Relaxed structures: Zr2N

The amount of O in Zr2N was varied, by putting it in place of one N atom in cells of 24 and 12 atoms. In each cell the atoms and the lattice relaxed.

O substituting for N in Zr2N (P42/mnm), 12.5% O, relaxed in r2SCAN (VASP):
{"group": "Immm", "cell": {"a": 7.651, "b": 7.662, "c": 13.206}, "sites": [["N", "2c", 0, 0, 0.5], ["N", "4i", 0, 0, 0.2503], ["N", "4j", 0, 0.5, 0.1236], ["N", "4j", 0, 0.5, 0.3743], ["O", "2a", 0, 0, 0], ["Zr", "4g", 0, 0.297, 0], ["Zr", "4h", 0, 0.297, 0.5], ["Zr", "8l", 0, 0.2962, 0.249], ["Zr", "8m", 0.2034, 0, 0.3747], ["Zr", "8m", 0.2065, 0, 0.1261]]}

O substituting for N in Zr2N (P42/mnm), 12.5% O, relaxed in PBEsol (VASP):
{"group": "Immm", "cell": {"a": 7.587, "b": 7.599, "c": 13.09}, "sites": [["N", "2c", 0, 0, 0.5], ["N", "4i", 0, 0, 0.2502], ["N", "4j", 0, 0.5, 0.1237], ["N", "4j", 0, 0.5, 0.3744], ["O", "2a", 0, 0, 0], ["Zr", "4g", 0, 0.2967, 0], ["Zr", "4h", 0, 0.2965, 0.5], ["Zr", "8l", 0, 0.2961, 0.2491], ["Zr", "8m", 0.2036, 0, 0.3747], ["Zr", "8m", 0.2064, 0, 0.1259]]}

O substituting for N in Zr2N (P42/mnm), 12.5% O, relaxed in LDA (SIESTA):
{"group": "Immm", "cell": {"a": 7.547, "b": 7.559, "c": 13.021}, "sites": [["N", "2c", 0, 0, 0.5], ["N", "4i", 0, 0, 0.2501], ["N", "4j", 0, 0.5, 0.1237], ["N", "4j", 0, 0.5, 0.3744], ["O", "2a", 0, 0, 0], ["Zr", "4g", 0, 0.296, 0], ["Zr", "4h", 0, 0.2958, 0.5], ["Zr", "8l", 0, 0.2954, 0.2491], ["Zr", "8m", 0.2042, 0, 0.3747], ["Zr", "8m", 0.207, 0, 0.1258]]}

O substituting for N in Zr2N (P42/mnm), 25% O, relaxed in r2SCAN (VASP):
{"group": "Immm", "cell": {"a": 6.599, "b": 7.643, "c": 7.666}, "sites": [["N", "2b", 0, 0.5, 0.5], ["N", "4f", 0.249, 0, 0.5], ["O", "2a", 0, 0, 0], ["Zr", "4i", 0, 0, 0.2971], ["Zr", "4j", 0, 0.5, 0.2037], ["Zr", "8n", 0.2465, 0.2934, 0.5]]}

O substituting for N in Zr2N (P42/mnm), 25% O, relaxed in PBEsol (VASP):
{"group": "Immm", "cell": {"a": 6.539, "b": 7.579, "c": 7.604}, "sites": [["N", "2b", 0, 0.5, 0.5], ["N", "4f", 0.2489, 0, 0.5], ["O", "2a", 0, 0, 0], ["Zr", "4i", 0, 0, 0.2969], ["Zr", "4j", 0, 0.5, 0.204], ["Zr", "8n", 0.2471, 0.2935, 0.5]]}

O substituting for N in Zr2N (P42/mnm), 25% O, relaxed in LDA (SIESTA):
{"group": "Immm", "cell": {"a": 6.505, "b": 7.538, "c": 7.561}, "sites": [["N", "2b", 0, 0.5, 0.5], ["N", "4f", 0.2488, 0, 0.5], ["O", "2a", 0, 0, 0], ["Zr", "4i", 0, 0, 0.2959], ["Zr", "4j", 0, 0.5, 0.2048], ["Zr", "8n", 0.2475, 0.2929, 0.5]]}
